Crystal record: GeSnSe3Te (P3m1)

GeSnSe3Te was derived from HfSnSe3Te (P3m1; itself made from HfSe2 by substitution) by replacing Hf by Ge.

Method
Structure relaxed by PBE+D3(BJ) in the program VASP.

Computing times, on virtual CPUs of a shared server
Method | k-points | One run
PBE+D3(BJ) (VASP) | 11×11×3 | 2.3 min on 1 CPU
One run is the wall time to compute the 6-atom cell from scratch, at fixed geometry with those k-points, plus any analysis of its bands, orbitals and charges, which differs between methods.

The density of states is a broadened average over interpolated bands, and can be 20% or more from the value at the Fermi level itself.

Structure
Trigonal, P3m1 (No. 156), with a = 3.751 Å, c = 12.419 Å
Se 1c (2/3, 1/3, 0.3755), 1c (2/3, 1/3, 0.8648), 1b (1/3, 2/3, 0.6390)
Sn 1a (0, 0, 0.5076)
Te 1b (1/3, 2/3, 0.1312)
Ge 1a (0, 0, 0.9819)

Properties
Property | PBE+D3(BJ)
Formation energy (eV/atom) | −0.191
Volume per atom (Å³) | 25.22
Density of states at E_F (states/eV per atom) | 0.36

It has no band gap in PBE+D3(BJ), and the states at the Fermi level are mainly Te p and Se p.